Relaxed structures: ZrPtS2Se2

In ZrPtS2Se2, one Zr atom in 4 was replaced by V, Y or Ta. All runs used one cell of 24 atoms, in which the atoms and the lattice relaxed.

ZrPtS2Se2 (P3m1), relaxed in rev-vdW-DF2 (VASP):
{"group": "P3m1", "cell": {"a": 3.676, "c": 11.159}, "sites": [["Pt", "1a", 0, 0, 0.494], ["S", "1b", "1/3", "2/3", 0.387], ["S", "1b", "1/3", "2/3", 0.8666], ["Se", "1c", "2/3", "1/3", 0.1438], ["Se", "1c", "2/3", "1/3", 0.6131], ["Zr", "1a", 0, 0, 0.9954]]}

V substituting for Zr in ZrPtS2Se2 (P3m1), 1 in 4, spin-polarized, relaxed in rev-vdW-DF2 (VASP):
{"group": "P3m1", "cell": {"a": 7.284, "c": 11.004}, "sites": [["Pt", "1a", 0, 0, 0.507], ["Pt", "3d", 0.5, 0, 0.5072], ["S", "1c", "2/3", "1/3", 0.1376], ["S", "1c", "2/3", "1/3", 0.6171], ["S", "3d", 0.1571, 0.3143, 0.1292], ["S", "3d", 0.1663, 0.3327, 0.6168], ["Se", "1b", "1/3", "2/3", 0.3841], ["Se", "1b", "1/3", "2/3", 0.8539], ["Se", "3d", 0.322, 0.161, 0.857], ["Se", "3d", 0.3329, 0.1665, 0.3842], ["V", "1a", 0, 0, 0.9947], ["Zr", "3d", 0.002, 0.501, 0.0074]]}

Y substituting for Zr in ZrPtS2Se2 (P3m1), 1 in 4, relaxed in rev-vdW-DF2 (VASP):
{"group": "P3m1", "cell": {"a": 7.435, "c": 10.815}, "sites": [["Pt", "1a", 0, 0, 0.5061], ["Pt", "3d", 0, 0.5, 0.5062], ["S", "1c", "2/3", "1/3", 0.1352], ["S", "1c", "2/3", "1/3", 0.6146], ["S", "3d", 0.1667, 0.3335, 0.614], ["S", "3d", 0.1761, 0.3523, 0.1393], ["Se", "1b", "1/3", "2/3", 0.385], ["Se", "1b", "1/3", "2/3", 0.8505], ["Se", "3d", 0.3337, 0.1668, 0.3852], ["Se", "3d", 0.3427, 0.1714, 0.8512], ["Y", "1a", 0, 0, 0.0106], ["Zr", "3d", 0.0001, 0.5, 0.0034]]}

Ta substituting for Zr in ZrPtS2Se2 (P3m1), 1 in 4, relaxed in rev-vdW-DF2 (VASP):
{"group": "P3m1", "cell": {"a": 7.273, "c": 11.226}, "sites": [["Pt", "1a", 0, 0, 0.5059], ["Pt", "3d", 0, 0.5, 0.5058], ["S", "1c", "2/3", "1/3", 0.1364], ["S", "1c", "2/3", "1/3", 0.6138], ["S", "3d", 0.1595, 0.319, 0.1326], ["S", "3d", 0.1666, 0.3332, 0.614], ["Se", "1b", "1/3", "2/3", 0.3852], ["Se", "1b", "1/3", "2/3", 0.8568], ["Se", "3d", 0.3262, 0.1631, 0.8568], ["Se", "3d", 0.3329, 0.1665, 0.3852], ["Ta", "1a", 0, 0, 0.0004], ["Zr", "3d", 0.0005, 0.5002, 0.0061]]}
